Relaxed structures: CsRbMg2Sb2

Superlattices of CsRbMg2Sb2 and CsRbCd2Sb2 were built with (100) interfaces. Each has n planes of Mg and then n of Cd, and n was varied. Each stands free: its atoms and lattice relaxed, so the two kinds of layer share one in-plane lattice. The two pure crystals are given unstrained, in the same structure.

CsRbMg2Sb2 (P4mm), relaxed in PBEsol (our DFT code):
{"group": "P4mm", "cell": {"a": 4.872, "c": 8.704}, "sites": [["Cs", "1a", 0, 0, 0.0043], ["Mg", "2c", 0, 0.5, 0.6462], ["Rb", "1b", 0.5, 0.5, 0.3035], ["Sb", "1a", 0, 0, 0.4594], ["Sb", "1b", 0.5, 0.5, 0.8316]]}

CsRbMg2Sb2 (P4mm), relaxed in r2SCAN+rVV10 (VASP):
{"group": "P4mm", "cell": {"a": 4.893, "c": 8.745}, "sites": [["Cs", "1a", 0, 0, 0.0095], ["Mg", "2c", 0, 0.5, 0.646], ["Rb", "1b", 0.5, 0.5, 0.2991], ["Sb", "1a", 0, 0, 0.4616], ["Sb", "1b", 0.5, 0.5, 0.829]]}

CsRbMg2Sb2 (P4mm), relaxed in HSE06 (our DFT code):
{"group": "P4mm", "cell": {"a": 4.912, "c": 8.871}, "sites": [["Cs", "1a", 0, 0, 0.0039], ["Mg", "2c", 0, 0.5, 0.6457], ["Rb", "1b", 0.5, 0.5, 0.3069], ["Sb", "1a", 0, 0, 0.4632], ["Sb", "1b", 0.5, 0.5, 0.8259]]}

CsRbMg2Sb2 (P4mm), relaxed in HSEsol (our DFT code):
{"group": "P4mm", "cell": {"a": 4.866, "c": 8.709}, "sites": [["Cs", "1a", 0, 0, 0.0053], ["Mg", "2c", 0, 0.5, 0.6461], ["Rb", "1b", 0.5, 0.5, 0.3033], ["Sb", "1a", 0, 0, 0.4612], ["Sb", "1b", 0.5, 0.5, 0.8293]]}

CsRbMgCdSb2 (Pmm2), 1 + 1 superlattice, relaxed in PBEsol (our DFT code):
{"group": "Pmm2", "cell": {"a": 4.849, "b": 4.851, "c": 8.752}, "sites": [["Cd", "1b", 0, 0.5, 0.6461], ["Cs", "1a", 0, 0, 0.0008], ["Mg", "1c", 0.5, 0, 0.646], ["Rb", "1d", 0.5, 0.5, 0.3081], ["Sb", "1a", 0, 0, 0.4553], ["Sb", "1d", 0.5, 0.5, 0.8351]]}

CsRbMgCdSb2 (Pmm2), 1 + 1 superlattice, relaxed in r2SCAN+rVV10 (VASP):
{"group": "Pmm2", "cell": {"a": 4.883, "b": 4.885, "c": 8.774}, "sites": [["Cd", "1b", 0, 0.5, 0.6461], ["Cs", "1a", 0, 0, 0.0059], ["Mg", "1c", 0.5, 0, 0.6459], ["Rb", "1d", 0.5, 0.5, 0.3033], ["Sb", "1a", 0, 0, 0.4562], ["Sb", "1d", 0.5, 0.5, 0.8339]]}

CsRbMgCdSb2 (Pmm2), 1 + 1 superlattice, relaxed in HSE06 (our DFT code):
{"group": "Pmm2", "cell": {"a": 4.906, "b": 4.91, "c": 8.931}, "sites": [["Cd", "1b", 0, 0.5, 0.6456], ["Cs", "1a", 0, 0, 0.0009], ["Mg", "1c", 0.5, 0, 0.6456], ["Rb", "1d", 0.5, 0.5, 0.3105], ["Sb", "1a", 0, 0, 0.4587], ["Sb", "1d", 0.5, 0.5, 0.8299]]}

CsRbMgCdSb2 (Pmm2), 1 + 1 superlattice, relaxed in HSEsol (our DFT code):
{"group": "Pmm2", "cell": {"a": 4.845, "b": 4.847, "c": 8.77}, "sites": [["Cd", "1b", 0, 0.5, 0.646], ["Cs", "1a", 0, 0, 0.0023], ["Mg", "1c", 0.5, 0, 0.6459], ["Rb", "1d", 0.5, 0.5, 0.3073], ["Sb", "1a", 0, 0, 0.457], ["Sb", "1d", 0.5, 0.5, 0.8328]]}

CsRbMgCdSb2 (Pm), 2 + 2 superlattice, relaxed in PBEsol (our DFT code):
{"group": "Pm", "cell": {"a": 8.737, "b": 4.861, "c": 9.713, "beta": 90.1}, "sites": [["Cd", "1a", 0.3558, 0, 0.2458], ["Cd", "1b", 0.3524, 0.5, 0.505], ["Cs", "1a", 0.0028, 0, 0.4974], ["Cs", "1a", 0.9964, 0, 0.0036], ["Mg", "1a", 0.3515, 0, 0.7491], ["Mg", "1b", 0.3559, 0.5, 0.9999], ["Rb", "1b", 0.6865, 0.5, 0.252], ["Rb", "1b", 0.6971, 0.5, 0.7471], ["Sb", "1a", 0.5442, 0, 0.5001], ["Sb", "1a", 0.5444, 0, 0.9951], ["Sb", "1b", 0.1639, 0.5, 0.7542], ["Sb", "1b", 0.1666, 0.5, 0.2506]]}

CsRbMgCdSb2 (Pm), 2 + 2 superlattice, relaxed in HSE06 (our DFT code):
{"group": "Pm", "cell": {"a": 8.922, "b": 4.915, "c": 9.825, "beta": 90.02}, "sites": [["Cd", "1a", 0.3555, 0, 0.2473], ["Cd", "1b", 0.3534, 0.5, 0.5032], ["Cs", "1a", 0.0021, 0, 0.4984], ["Cs", "1a", 0.9961, 0, 0.0021], ["Mg", "1a", 0.3529, 0, 0.75], ["Mg", "1b", 0.3557, 0.5, 0.9993], ["Rb", "1b", 0.6853, 0.5, 0.2514], ["Rb", "1b", 0.6939, 0.5, 0.7483], ["Sb", "1a", 0.5399, 0, 0.996], ["Sb", "1a", 0.5422, 0, 0.5022], ["Sb", "1b", 0.1698, 0.5, 0.2483], ["Sb", "1b", 0.1706, 0.5, 0.7535]]}

CsRbCd2Sb2 (P4mm), relaxed in r2SCAN+rVV10 (VASP):
{"group": "P4mm", "cell": {"a": 4.908, "c": 8.733}, "sites": [["Cd", "2c", 0, 0.5, 0.646], ["Cs", "1a", 0, 0, 0.0004], ["Rb", "1b", 0.5, 0.5, 0.3088], ["Sb", "1a", 0, 0, 0.4521], ["Sb", "1b", 0.5, 0.5, 0.8379]]}

CsRbCd2Sb2 (P4mm), relaxed in HSEsol (our DFT code):
{"group": "P4mm", "cell": {"a": 4.849, "c": 8.782}, "sites": [["Cd", "2c", 0, 0.5, 0.6459], ["Cs", "1a", 0, 0, 0.9986], ["Rb", "1b", 0.5, 0.5, 0.3116], ["Sb", "1a", 0, 0, 0.4539], ["Sb", "1b", 0.5, 0.5, 0.8355]]}

CsRbCd2Sb2 (P4mm), relaxed in optB88-vdW (CP2K):
{"group": "P4mm", "cell": {"a": 5.011, "c": 8.791}, "sites": [["Cd", "2c", 0, 0.5, 0.6456], ["Cs", "1a", 0, 0, 0.999], ["Rb", "1b", 0.5, 0.5, 0.3112], ["Sb", "1a", 0, 0, 0.4484], ["Sb", "1b", 0.5, 0.5, 0.8415]]}
